Sc2Cu6Ge (C2/m)

Sc2Cu6Ge was built from Sc2Ni6Ge (C2/m) by replacing Ni by Cu.

We optimised the atoms and lattice with plane-wave r2SCAN in VASP, keeping the symmetry. For comparison we relaxed it with PBEsol (GPAW) and the machine-learned potential SevenNet-0.

Computing times, on virtual CPUs of a shared Intel Xeon server
Method | k-points | One run
r2SCAN (VASP) | 8×8×6 | not given
r2SCAN (GPAW) | 8×8×6 | 8 min on 8 CPUs
PBEsol (GPAW) | 8×8×6 | 3.1 min on 8 CPUs
OFR2 (VASP) | 8×8×6 | not given
SevenNet-0 | n/a | under 1 s on 1 CPU
One run is the wall time to compute the 9-atom cell from scratch, at fixed geometry with those k-points, plus any analysis of its bands, orbitals and charges, which differs between methods.

The density of states is a broadened average over interpolated bands, and can be 20% or more from the value at the Fermi level itself.

The crystal is monoclinic (C2/m). Its primitive cell in POSCAR format:
Sc2Cu6Ge
1.0
4.266 -2.6263 0.1171
4.266 2.6263 0.1171
-1.0881 0 5.7326
Sc Cu Ge
2 6 1
Direct
0.3406 0.3406 0.1459
0.6594 0.6594 0.8541
0.1437 0.1437 0.6916
0.8563 0.8563 0.3084
0.8445 0.3823 0.3586
0.1555 0.6177 0.6414
0.6177 0.1555 0.6414
0.3823 0.8445 0.3586
0 0 0

At 0 K, SevenNet-0 finds no imaginary vibration in a supercell of 72 atoms.

Property | r2SCAN | PBEsol | SevenNet-0
Formation energy (eV/atom) | −0.242 | −0.253 | −0.263
Volume per atom (Å³) | 14.35 | 14.15 | 14.62
Bulk modulus (GPa) | n/a | n/a | 105
Density of states within 0.4 eV of E_F (states/eV per atom) | 0.50 | 0.54 | n/a

It has no band gap in r2SCAN, and the states at the Fermi level are mainly Sc d and Cu d.